Relaxed structures: NbW3

In NbW3, every Nb atom was replaced by Ti, Mo or Ta. Each began in the structure of NbW3, and the atoms and the lattice relaxed within its symmetry.

NbW3 (Ama2), relaxed in PBE (Quantum ESPRESSO):
{"group": "Ama2", "cell": {"a": 5.136, "b": 7.233, "c": 7.235}, "sites": [["Nb", "4b", 0.25, 0.1243, 0.126], ["W", "4a", 0, 0, 0.4978], ["W", "4b", 0.25, 0.2452, 0.75], ["W", "4b", 0.25, 0.3732, 0.3762]]}

NbW3 (Ama2), relaxed in PBEsol (VASP):
{"group": "Ama2", "cell": {"a": 5.075, "b": 7.162, "c": 7.168}, "sites": [["Nb", "4b", 0.25, 0.1243, 0.126], ["W", "4a", 0, 0, 0.498], ["W", "4b", 0.25, 0.2446, 0.75], ["W", "4b", 0.25, 0.3733, 0.376]]}

NbW3 (Ama2), relaxed in r2SCAN+rVV10 (VASP):
{"group": "Ama2", "cell": {"a": 5.112, "b": 7.199, "c": 7.202}, "sites": [["Nb", "4b", 0.25, 0.1243, 0.1261], ["W", "4a", 0, 0, 0.4977], ["W", "4b", 0.25, 0.2452, 0.75], ["W", "4b", 0.25, 0.3732, 0.3762]]}

TiW3 (Ama2), relaxed in r2SCAN (VASP):
{"group": "Ama2", "cell": {"a": 5.09, "b": 7.137, "c": 7.119}, "sites": [["Ti", "4b", 0.25, 0.124, 0.1248], ["W", "4a", 0, 0, 0.4987], ["W", "4b", 0.25, 0.2476, 0.7506], ["W", "4b", 0.25, 0.3719, 0.3759]]}

TiW3 (Ama2), relaxed in PBE (Quantum ESPRESSO):
{"group": "Ama2", "cell": {"a": 5.108, "b": 7.152, "c": 7.141}, "sites": [["Ti", "4b", 0.25, 0.1239, 0.125], ["W", "4a", 0, 0, 0.4983], ["W", "4b", 0.25, 0.2475, 0.7506], ["W", "4b", 0.25, 0.372, 0.376]]}

TiW3 (Ama2), relaxed in PBEsol (VASP):
{"group": "Ama2", "cell": {"a": 5.041, "b": 7.068, "c": 7.06}, "sites": [["Ti", "4b", 0.25, 0.1239, 0.1251], ["W", "4a", 0, 0, 0.4983], ["W", "4b", 0.25, 0.2473, 0.7506], ["W", "4b", 0.25, 0.372, 0.376]]}

MoW3 (Ama2), relaxed in r2SCAN (VASP):
{"group": "Ama2", "cell": {"a": 5.069, "b": 7.136, "c": 7.137}, "sites": [["Mo", "4b", 0.25, 0.1254, 0.1246], ["W", "4a", 0, 0, 0.5009], ["W", "4b", 0.25, 0.2505, 0.75], ["W", "4b", 0.25, 0.3753, 0.3745]]}

MoW3 (Ama2), relaxed in PBE (Quantum ESPRESSO):
{"group": "Ama2", "cell": {"a": 5.085, "b": 7.156, "c": 7.158}, "sites": [["Mo", "4b", 0.25, 0.1254, 0.1246], ["W", "4a", 0, 0, 0.5009], ["W", "4b", 0.25, 0.2507, 0.75], ["W", "4b", 0.25, 0.3753, 0.3745]]}

MoW3 (Ama2), relaxed in PBEsol (VASP):
{"group": "Ama2", "cell": {"a": 5.02, "b": 7.08, "c": 7.082}, "sites": [["Mo", "4b", 0.25, 0.1254, 0.1246], ["W", "4a", 0, 0, 0.5008], ["W", "4b", 0.25, 0.2504, 0.75], ["W", "4b", 0.25, 0.3753, 0.3745]]}

TaW3 (Ama2), relaxed in r2SCAN (VASP):
{"group": "Ama2", "cell": {"a": 5.104, "b": 7.227, "c": 7.229}, "sites": [["Ta", "4b", 0.25, 0.1243, 0.1265], ["W", "4a", 0, 0, 0.4967], ["W", "4b", 0.25, 0.2453, 0.7499], ["W", "4b", 0.25, 0.3733, 0.3769]]}

TaW3 (Ama2), relaxed in PBEsol (VASP):
{"group": "Ama2", "cell": {"a": 5.059, "b": 7.171, "c": 7.174}, "sites": [["Ta", "4b", 0.25, 0.1243, 0.1264], ["W", "4a", 0, 0, 0.4968], ["W", "4b", 0.25, 0.2449, 0.7499], ["W", "4b", 0.25, 0.3731, 0.3768]]}

TaW3 (Ama2), relaxed in r2SCAN+rVV10 (VASP):
{"group": "Ama2", "cell": {"a": 5.096, "b": 7.214, "c": 7.217}, "sites": [["Ta", "4b", 0.25, 0.1243, 0.1265], ["W", "4a", 0, 0, 0.4967], ["W", "4b", 0.25, 0.2453, 0.7499], ["W", "4b", 0.25, 0.3733, 0.3769]]}
